Relaxed structures: VWMoRu

In VWMoRu, one V atom in 8 was replaced by Ti, Cr or Hf. All runs used one cell of 32 atoms, in which the atoms and the lattice relaxed.

VWMoRu (F-43m), relaxed in PBEsol:
{"group": "F-43m", "cell": {"a": 6.124}, "sites": [["Mo", "4d", 0.25, 0.25, 0.75], ["Ru", "4c", 0.25, 0.25, 0.25], ["V", "4a", 0, 0, 0], ["W", "4b", 0, 0, 0.5]]}

VWMoRu (F-43m), relaxed in HSE06:
{"group": "F-43m", "cell": {"a": 6.129}, "sites": [["Mo", "4d", 0.25, 0.25, 0.75], ["Ru", "4c", 0.25, 0.25, 0.25], ["V", "4a", 0, 0, 0], ["W", "4b", 0, 0, 0.5]]}

Ti substituting for V in VWMoRu (F-43m), 1 in 8, relaxed in r2SCAN:
{"group": "F-43m", "cell": {"a": 12.331}, "sites": [["Mo", "16e", 0.1252, 0.1252, 0.6252], ["Mo", "16e", 0.1262, 0.1262, 0.1262], ["Ru", "16e", 0.1243, 0.1243, 0.3757], ["Ru", "16e", 0.1248, 0.1248, 0.8752], ["Ti", "4a", 0, 0, 0], ["V", "4b", 0, 0, 0.5], ["V", "24g", 0.0005, 0.25, 0.75], ["W", "4c", 0.25, 0.25, 0.25], ["W", "4d", 0.25, 0.25, 0.75], ["W", "24f", 0, 0, 0.251]]}

Ti substituting for V in VWMoRu (F-43m), 1 in 8, relaxed in PBEsol:
{"group": "F-43m", "cell": {"a": 12.265}, "sites": [["Mo", "16e", 0.1251, 0.1251, 0.6251], ["Mo", "16e", 0.1261, 0.1261, 0.1261], ["Ru", "16e", 0.1244, 0.1244, 0.3756], ["Ru", "16e", 0.1248, 0.1248, 0.8752], ["Ti", "4a", 0, 0, 0], ["V", "4b", 0, 0, 0.5], ["V", "24g", 0.0004, 0.25, 0.75], ["W", "4c", 0.25, 0.25, 0.25], ["W", "4d", 0.25, 0.25, 0.75], ["W", "24f", 0, 0, 0.2509]]}

Cr substituting for V in VWMoRu (F-43m), 1 in 8, spin-polarized, relaxed in r2SCAN:
{"group": "F-43m", "cell": {"a": 12.325}, "sites": [["Cr", "4a", 0, 0, 0], ["Mo", "16e", 0.1244, 0.1244, 0.6244], ["Mo", "16e", 0.1262, 0.1262, 0.1262], ["Ru", "16e", 0.1233, 0.1233, 0.3767], ["Ru", "16e", 0.1275, 0.1275, 0.8725], ["V", "4b", 0, 0, 0.5], ["V", "24g", 0.0024, 0.25, 0.25], ["W", "4c", 0.25, 0.25, 0.25], ["W", "4d", 0.25, 0.25, 0.75], ["W", "24f", 0, 0, 0.2471]]}

Cr substituting for V in VWMoRu (F-43m), 1 in 8, spin-polarized, relaxed in PBEsol:
{"group": "F-43m", "cell": {"a": 12.245}, "sites": [["Cr", "4a", 0, 0, 0], ["Mo", "16e", 0.1244, 0.1244, 0.6244], ["Mo", "16e", 0.1254, 0.1254, 0.1254], ["Ru", "16e", 0.1238, 0.1238, 0.3762], ["Ru", "16e", 0.1275, 0.1275, 0.8725], ["V", "4b", 0, 0, 0.5], ["V", "24g", 0.0032, 0.25, 0.25], ["W", "4c", 0.25, 0.25, 0.25], ["W", "4d", 0.25, 0.25, 0.75], ["W", "24f", 0, 0, 0.2467]]}

Hf substituting for V in VWMoRu (F-43m), 1 in 8, relaxed in r2SCAN:
{"group": "F-43m", "cell": {"a": 12.372}, "sites": [["Hf", "4a", 0, 0, 0], ["Mo", "16e", 0.1251, 0.1251, 0.6251], ["Mo", "16e", 0.1277, 0.1277, 0.1277], ["Ru", "16e", 0.1237, 0.1237, 0.3762], ["Ru", "16e", 0.127, 0.127, 0.873], ["V", "4b", 0, 0, 0.5], ["V", "24g", 0.0002, 0.25, 0.25], ["W", "4c", 0.25, 0.25, 0.25], ["W", "4d", 0.25, 0.25, 0.75], ["W", "24f", 0, 0, 0.2524]]}

Hf substituting for V in VWMoRu (F-43m), 1 in 8, relaxed in PBEsol:
{"group": "F-43m", "cell": {"a": 12.305}, "sites": [["Hf", "4a", 0, 0, 0], ["Mo", "16e", 0.1251, 0.1251, 0.6251], ["Mo", "16e", 0.1276, 0.1276, 0.1276], ["Ru", "16e", 0.124, 0.124, 0.376], ["Ru", "16e", 0.127, 0.127, 0.873], ["V", "4b", 0, 0, 0.5], ["V", "24g", 0.0002, 0.25, 0.25], ["W", "4c", 0.25, 0.25, 0.25], ["W", "4d", 0.25, 0.25, 0.75], ["W", "24f", 0, 0, 0.2524]]}

Hf substituting for V in VWMoRu (F-43m), 1 in 8, relaxed in HSE06:
{"group": "F-43m", "cell": {"a": 12.32}, "sites": [["Hf", "4a", 0, 0, 0], ["Mo", "16e", 0.1253, 0.1253, 0.6253], ["Mo", "16e", 0.128, 0.128, 0.128], ["Ru", "16e", 0.1235, 0.1235, 0.3765], ["Ru", "16e", 0.1272, 0.1272, 0.8728], ["V", "4b", 0, 0, 0.5], ["V", "24g", 0.0005, 0.25, 0.25], ["W", "4c", 0.25, 0.25, 0.25], ["W", "4d", 0.25, 0.25, 0.75], ["W", "24f", 0, 0, 0.2529]]}
